Relaxed structures: Mn3FeB4

In Mn3FeB4, a fraction x of the B atoms was replaced by C. Every composition used one cell of 8 atoms with 4 of these sites, and the atoms and the lattice relaxed.

Mn3FeB4 (Pm), spin-polarized, relaxed in r2SCAN+rVV10:
{"group": "Pm", "cell": {"a": 4.081, "b": 2.94, "c": 5.476, "beta": 90.04}, "sites": [["B", "1a", 0.24, 0, 0.3574], ["B", "1a", 0.5057, 0, 0.8596], ["B", "1b", 0.0062, 0.5, 0.2893], ["B", "1b", 0.7378, 0.5, 0.7894], ["Fe", "1b", 0.2442, 0.5, 0.6491], ["Mn", "1a", 0.0009, 0, 0.9975], ["Mn", "1a", 0.7448, 0, 0.5009], ["Mn", "1b", 0.5017, 0.5, 0.1493]]}

Mn3FeB4 (Pm), spin-polarized, relaxed in HSE06 (doubtful):
{"group": "Pm", "cell": {"a": 4.229, "b": 2.943, "c": 5.754, "beta": 90.07}, "sites": [["B", "1a", 0.2325, 0, 0.3587], ["B", "1a", 0.514, 0, 0.8586], ["B", "1b", 0.0138, 0.5, 0.2919], ["B", "1b", 0.7277, 0.5, 0.792], ["Fe", "1b", 0.2437, 0.5, 0.643], ["Mn", "1a", 0.0072, 0, 0.9947], ["Mn", "1a", 0.7422, 0, 0.5067], ["Mn", "1b", 0.5, 0.5, 0.1468]]}

Mn3FeB3C (Pm), spin-polarized, relaxed in r2SCAN+rVV10:
{"group": "Pm", "cell": {"a": 4.112, "b": 2.867, "c": 5.623, "beta": 90.93}, "sites": [["B", "1a", 0.2381, 0, 0.64], ["B", "1b", 0.0033, 0.5, 0.7124], ["B", "1b", 0.718, 0.5, 0.2083], ["C", "1a", 0.5277, 0, 0.1399], ["Fe", "1b", 0.2351, 0.5, 0.3559], ["Mn", "1a", 0.0143, 0, 0.0044], ["Mn", "1a", 0.7411, 0, 0.5014], ["Mn", "1b", 0.5035, 0.5, 0.8453]]}

Mn3FeB2C2 (Pm), spin-polarized, relaxed in PBEsol:
{"group": "Pm", "cell": {"a": 3.93, "b": 2.799, "c": 5.572, "beta": 90.64}, "sites": [["B", "1a", 0.2322, 0, 0.6429], ["B", "1b", 0.7298, 0.5, 0.2086], ["C", "1a", 0.5125, 0, 0.1393], ["C", "1b", 0.0091, 0.5, 0.7119], ["Fe", "1b", 0.2312, 0.5, 0.3546], ["Mn", "1a", 0.0173, 0, 0.9974], ["Mn", "1a", 0.7344, 0, 0.4987], ["Mn", "1b", 0.5146, 0.5, 0.8542]]}

Mn3FeB2C2 (Pm), spin-polarized, relaxed in r2SCAN+rVV10:
{"group": "Pm", "cell": {"a": 4.16, "b": 2.799, "c": 5.849, "beta": 90.19}, "sites": [["B", "1a", 0.2139, 0, 0.6474], ["B", "1b", 0.7099, 0.5, 0.2051], ["C", "1a", 0.5283, 0, 0.1418], ["C", "1b", 0.0271, 0.5, 0.7081], ["Fe", "1b", 0.2305, 0.5, 0.3529], ["Mn", "1a", 0.0206, 0, 0.0137], ["Mn", "1a", 0.73, 0, 0.4953], ["Mn", "1b", 0.5209, 0.5, 0.8433]]}

Mn3FeB2C2 (Pm), spin-polarized, relaxed in HSE06:
{"group": "Pm", "cell": {"a": 4.316, "b": 2.819, "c": 6.02, "beta": 90.27}, "sites": [["B", "1a", 0.2071, 0, 0.3496], ["B", "1b", 0.6979, 0.5, 0.7987], ["C", "1a", 0.5375, 0, 0.8543], ["C", "1b", 0.0352, 0.5, 0.3013], ["Fe", "1b", 0.2338, 0.5, 0.6408], ["Mn", "1a", 0.0228, 0, 0.9804], ["Mn", "1a", 0.7318, 0, 0.5107], ["Mn", "1b", 0.5151, 0.5, 0.1566]]}

Mn3FeBC3 (Pm), spin-polarized, relaxed in PBEsol:
{"group": "Pm", "cell": {"a": 3.853, "b": 2.778, "c": 6.207, "beta": 100.34}, "sites": [["B", "1b", 0.7325, 0.5, 0.2124], ["C", "1a", 0.3343, 0, 0.5531], ["C", "1a", 0.4952, 0, 0.1342], ["C", "1b", 0.9126, 0.5, 0.7983], ["Fe", "1b", 0.2844, 0.5, 0.3419], ["Mn", "1a", 0.8435, 0, 0.576], ["Mn", "1a", 0.9737, 0, 0.0164], ["Mn", "1b", 0.4049, 0.5, 0.7754]]}

Mn3FeBC3 (Pm), spin-polarized, relaxed in r2SCAN+rVV10:
{"group": "Pm", "cell": {"a": 4.016, "b": 2.806, "c": 6.302, "beta": 102.83}, "sites": [["B", "1b", 0.7118, 0.5, 0.2104], ["C", "1a", 0.3313, 0, 0.5569], ["C", "1a", 0.5112, 0, 0.1328], ["C", "1b", 0.9206, 0.5, 0.7979], ["Fe", "1b", 0.2719, 0.5, 0.3479], ["Mn", "1a", 0.8373, 0, 0.5624], ["Mn", "1a", 0.9854, 0, 0.0176], ["Mn", "1b", 0.4118, 0.5, 0.7817]]}

Mn3FeC4 (Pmm2), spin-polarized, relaxed in PBEsol:
{"group": "Pmm2", "cell": {"a": 3.282, "b": 3.901, "c": 5.682}, "sites": [["C", "1a", 0, 0, 0.4904], ["C", "1b", 0, 0.5, 0.1578], ["C", "1c", 0.5, 0, 0.9912], ["C", "1d", 0.5, 0.5, 0.6568], ["Fe", "1b", 0, 0.5, 0.4924], ["Mn", "1a", 0, 0, 0.1576], ["Mn", "1c", 0.5, 0, 0.6571], ["Mn", "1d", 0.5, 0.5, 0.9891]]}

Mn3FeC4 (Pmm2), spin-polarized, relaxed in r2SCAN+rVV10:
{"group": "Pmm2", "cell": {"a": 3.396, "b": 3.963, "c": 5.869}, "sites": [["C", "1a", 0, 0, 0.4888], ["C", "1b", 0, 0.5, 0.1562], ["C", "1c", 0.5, 0, 0.9925], ["C", "1d", 0.5, 0.5, 0.6578], ["Fe", "1b", 0, 0.5, 0.4918], ["Mn", "1a", 0, 0, 0.1579], ["Mn", "1c", 0.5, 0, 0.6558], ["Mn", "1d", 0.5, 0.5, 0.9915]]}
